Relaxed structures: BiTe

The crystal structure of BiTe was changed from P-3m1 to R-3m, rocksalt, wurtzite or zinc blende. The composition was held, and the atoms and the lattice relaxed within each structure's symmetry.

BiTe (Fm-3m), unstable to distortion according to a learned potential, relaxed in PBE+D3(BJ) (VASP):
{"group": "Fm-3m", "cell": {"a": 6.407}, "sites": [["Bi", "4a", 0, 0, 0], ["Te", "4b", 0, 0, 0.5]]}

BiTe (P63/mmc), unstable to distortion according to a learned potential, relaxed in PBE+D3(BJ) (VASP):
{"group": "P6_3/mmc", "cell": {"a": 5.387, "c": 6.439}, "sites": [["Bi", "2d", "1/3", "2/3", 0.75], ["Te", "2c", "1/3", "2/3", 0.25]]}
